Relaxed structures: MgHgMn2Te4

In MgHgMn2Te4, every Hg atom was replaced by Be, Cd or Pb. Each began in the structure of MgHgMn2Te4, and the atoms and the lattice relaxed within its symmetry.

MgHgMn2Te4 (R3m), spin-polarized, not the ground state, relaxed in HSE12s:
{"group": "R3m", "cell": {"a": 4.59, "c": 44.688}, "sites": [["Hg", "3a", 0, 0, 0.3746], ["Mg", "3a", 0, 0, 0.1259], ["Mn", "3a", 0, 0, 0.6248], ["Mn", "3a", 0, 0, 0.8753], ["Te", "3a", 0, 0, 0.0632], ["Te", "3a", 0, 0, 0.3111], ["Te", "3a", 0, 0, 0.5622], ["Te", "3a", 0, 0, 0.8129]]}

MgBeMn2Te4 (R3m), spin-polarized, not the ground state, relaxed in PBEsol:
{"group": "R3m", "cell": {"a": 4.298, "c": 43.321}, "sites": [["Be", "3a", 0, 0, 0.3735], ["Mg", "3a", 0, 0, 0.1207], ["Mn", "3a", 0, 0, 0.6275], ["Mn", "3a", 0, 0, 0.8753], ["Te", "3a", 0, 0, 0.0563], ["Te", "3a", 0, 0, 0.3174], ["Te", "3a", 0, 0, 0.5655], ["Te", "3a", 0, 0, 0.8138]]}

MgBeMn2Te4 (R3m), spin-polarized, not the ground state, relaxed in r2SCAN:
{"group": "R3m", "cell": {"a": 4.375, "c": 43.716}, "sites": [["Be", "3a", 0, 0, 0.6262], ["Mg", "3a", 0, 0, 0.879], ["Mn", "3a", 0, 0, 0.1252], ["Mn", "3a", 0, 0, 0.3722], ["Te", "3a", 0, 0, 0.1875], ["Te", "3a", 0, 0, 0.4348], ["Te", "3a", 0, 0, 0.6821], ["Te", "3a", 0, 0, 0.943]]}

MgBeMn2Te4 (R3m), spin-polarized, not the ground state, relaxed in HSE12s:
{"group": "R3m", "cell": {"a": 4.395, "c": 43.972}, "sites": [["Be", "3a", 0, 0, 0.3742], ["Mg", "3a", 0, 0, 0.1206], ["Mn", "3a", 0, 0, 0.6283], ["Mn", "3a", 0, 0, 0.8743], ["Te", "3a", 0, 0, 0.057], ["Te", "3a", 0, 0, 0.319], ["Te", "3a", 0, 0, 0.5653], ["Te", "3a", 0, 0, 0.8114]]}

MgCdMn2Te4 (R3m), spin-polarized, not the ground state, relaxed in PBEsol:
{"group": "R3m", "cell": {"a": 4.509, "c": 43.801}, "sites": [["Cd", "3a", 0, 0, 0.6268], ["Mg", "3a", 0, 0, 0.8735], ["Mn", "3a", 0, 0, 0.1233], ["Mn", "3a", 0, 0, 0.3758], ["Te", "3a", 0, 0, 0.1848], ["Te", "3a", 0, 0, 0.4378], ["Te", "3a", 0, 0, 0.6909], ["Te", "3a", 0, 0, 0.9371]]}

MgCdMn2Te4 (R3m), spin-polarized, not the ground state, relaxed in r2SCAN:
{"group": "R3m", "cell": {"a": 4.561, "c": 44.472}, "sites": [["Cd", "3a", 0, 0, 0.6261], ["Mg", "3a", 0, 0, 0.8737], ["Mn", "3a", 0, 0, 0.1242], ["Mn", "3a", 0, 0, 0.3757], ["Te", "3a", 0, 0, 0.186], ["Te", "3a", 0, 0, 0.4379], ["Te", "3a", 0, 0, 0.6899], ["Te", "3a", 0, 0, 0.9366]]}

MgCdMn2Te4 (R3m), spin-polarized, not the ground state, relaxed in HSE12s:
{"group": "R3m", "cell": {"a": 4.587, "c": 44.782}, "sites": [["Cd", "3a", 0, 0, 0.3746], ["Mg", "3a", 0, 0, 0.1259], ["Mn", "3a", 0, 0, 0.6246], ["Mn", "3a", 0, 0, 0.8752], ["Te", "3a", 0, 0, 0.0634], ["Te", "3a", 0, 0, 0.3112], ["Te", "3a", 0, 0, 0.5622], ["Te", "3a", 0, 0, 0.8129]]}

MgPbMn2Te4 (R3m), spin-polarized, not the ground state, unstable to distortion according to a learned potential, relaxed in PBEsol:
{"group": "R3m", "cell": {"a": 4.508, "c": 46.907}, "sites": [["Mg", "3a", 0, 0, 0.1322], ["Mn", "3a", 0, 0, 0.618], ["Mn", "3a", 0, 0, 0.8763], ["Pb", "3a", 0, 0, 0.3717], ["Te", "3a", 0, 0, 0.0721], ["Te", "3a", 0, 0, 0.3015], ["Te", "3a", 0, 0, 0.5598], ["Te", "3a", 0, 0, 0.8184]]}

MgPbMn2Te4 (R3m), spin-polarized, not the ground state, unstable to distortion according to a learned potential, relaxed in r2SCAN:
{"group": "R3m", "cell": {"a": 4.567, "c": 47.655}, "sites": [["Mg", "3a", 0, 0, 0.868], ["Mn", "3a", 0, 0, 0.1245], ["Mn", "3a", 0, 0, 0.3819], ["Pb", "3a", 0, 0, 0.6273], ["Te", "3a", 0, 0, 0.1829], ["Te", "3a", 0, 0, 0.4404], ["Te", "3a", 0, 0, 0.6975], ["Te", "3a", 0, 0, 0.9274]]}

MgPbMn2Te4 (R3m), spin-polarized, not the ground state, unstable to distortion according to a learned potential, relaxed in HSE12s:
{"group": "R3m", "cell": {"a": 4.601, "c": 47.871}, "sites": [["Mg", "3a", 0, 0, 0.1316], ["Mn", "3a", 0, 0, 0.6185], ["Mn", "3a", 0, 0, 0.8749], ["Pb", "3a", 0, 0, 0.3735], ["Te", "3a", 0, 0, 0.0724], ["Te", "3a", 0, 0, 0.3036], ["Te", "3a", 0, 0, 0.5595], ["Te", "3a", 0, 0, 0.816]]}

MgPbMn2Te4 (R3m), held on the lattice of MgHgMn2Te4, spin-polarized, relaxed in HSE06:
{"group": "R3m", "cell": {"a": 4.583, "c": 44.522}, "sites": [["Mg", "3a", 0, 0, 0.1335], ["Mn", "3a", 0, 0, 0.6195], ["Mn", "3a", 0, 0, 0.8767], ["Pb", "3a", 0, 0, 0.3729], ["Te", "3a", 0, 0, 0.0721], ["Te", "3a", 0, 0, 0.3014], ["Te", "3a", 0, 0, 0.5583], ["Te", "3a", 0, 0, 0.8156]]}

MgPbMn2Te4 (R3m), held on the lattice of MgHgMn2Te4, spin-polarized, relaxed in PBEsol:
{"group": "R3m", "cell": {"a": 4.518, "c": 43.692}, "sites": [["Mg", "3a", 0, 0, 0.1341], ["Mn", "3a", 0, 0, 0.6196], ["Mn", "3a", 0, 0, 0.8787], ["Pb", "3a", 0, 0, 0.3708], ["Te", "3a", 0, 0, 0.0716], ["Te", "3a", 0, 0, 0.2988], ["Te", "3a", 0, 0, 0.5586], ["Te", "3a", 0, 0, 0.8178]]}

MgPbMn2Te4 (R3m), held on the lattice of MgHgMn2Te4, spin-polarized, relaxed in r2SCAN:
{"group": "R3m", "cell": {"a": 4.569, "c": 44.387}, "sites": [["Mg", "3a", 0, 0, 0.8663], ["Mn", "3a", 0, 0, 0.1229], ["Mn", "3a", 0, 0, 0.3806], ["Pb", "3a", 0, 0, 0.6278], ["Te", "3a", 0, 0, 0.1838], ["Te", "3a", 0, 0, 0.4416], ["Te", "3a", 0, 0, 0.6993], ["Te", "3a", 0, 0, 0.9279]]}

MgPbMn2Te4 (R3m), held on the lattice of MgHgMn2Te4, spin-polarized, relaxed in HSE12s:
{"group": "R3m", "cell": {"a": 4.591, "c": 44.687}, "sites": [["Mg", "3a", 0, 0, 0.8667], ["Mn", "3a", 0, 0, 0.1237], ["Mn", "3a", 0, 0, 0.3804], ["Pb", "3a", 0, 0, 0.6268], ["Te", "3a", 0, 0, 0.185], ["Te", "3a", 0, 0, 0.4416], ["Te", "3a", 0, 0, 0.6979], ["Te", "3a", 0, 0, 0.9279]]}
